Relaxed structures: AuInSSe

In AuInSSe, every In atom was replaced by Sc, Ga or Lu. Each began in the structure of AuInSSe, and the atoms and the lattice relaxed within its symmetry.

AuInSSe (R3m), unstable to distortion according to a learned potential, relaxed in PBE (VASP):
{"group": "R3m", "cell": {"a": 3.95, "c": 19.031}, "sites": [["Au", "3a", 0, 0, 0.5021], ["In", "3a", 0, 0, 0.9958], ["S", "3a", 0, 0, 0.2489], ["Se", "3a", 0, 0, 0.7532]]}

AuGaSSe (R3m), unstable to distortion according to a learned potential, relaxed in PBE (VASP):
{"group": "R3m", "cell": {"a": 3.779, "c": 18.712}, "sites": [["Au", "3a", 0, 0, 0.4974], ["Ga", "3a", 0, 0, 0.0038], ["S", "3a", 0, 0, 0.7449], ["Se", "3a", 0, 0, 0.2539]]}

AuLuSSe (R3m), held on the lattice of AuInSSe, relaxed in PBE (VASP):
{"group": "R3m", "cell": {"a": 3.95, "c": 19.03}, "sites": [["Au", "3a", 0, 0, 0.5184], ["Lu", "3a", 0, 0, 0.9908], ["S", "3a", 0, 0, 0.2479], ["Se", "3a", 0, 0, 0.7429]]}
